Relaxed structures: GeSi5

Hydrostatic pressure was applied to GeSi5. The atoms and the lattice relaxed at each pressure.

GeSi5 (Imm2), at 2 GPa, relaxed in PBEsol (VASP):
{"group": "Imm2", "cell": {"a": 3.843, "b": 11.518, "c": 5.427}, "sites": [["Ge", "2a", 0, 0, 0.5], ["Si", "2b", 0, 0.5, 0.2564], ["Si", "4d", 0, 0.1689, 0.2466], ["Si", "4d", 0, 0.3329, 0.5001]]}

GeSi5 (Imm2), at 4 GPa, relaxed in PBEsol (VASP):
{"group": "Imm2", "cell": {"a": 3.818, "b": 11.443, "c": 5.392}, "sites": [["Ge", "2a", 0, 0, 0.5], ["Si", "2b", 0, 0.5, 0.2564], ["Si", "4d", 0, 0.1689, 0.2467], ["Si", "4d", 0, 0.3329, 0.5002]]}

GeSi5 (Imm2), at 6 GPa, relaxed in PBEsol (VASP):
{"group": "Imm2", "cell": {"a": 3.795, "b": 11.374, "c": 5.359}, "sites": [["Ge", "2a", 0, 0, 0.4999], ["Si", "2b", 0, 0.5, 0.2563], ["Si", "4d", 0, 0.1689, 0.2467], ["Si", "4d", 0, 0.3329, 0.5002]]}

GeSi5 (Imm2), at 8 GPa, relaxed in PBEsol (VASP):
{"group": "Imm2", "cell": {"a": 3.774, "b": 11.31, "c": 5.329}, "sites": [["Ge", "2a", 0, 0, 0.5001], ["Si", "2b", 0, 0.5, 0.7438], ["Si", "4d", 0, 0.1689, 0.7533], ["Si", "4d", 0, 0.3329, 0.4998]]}
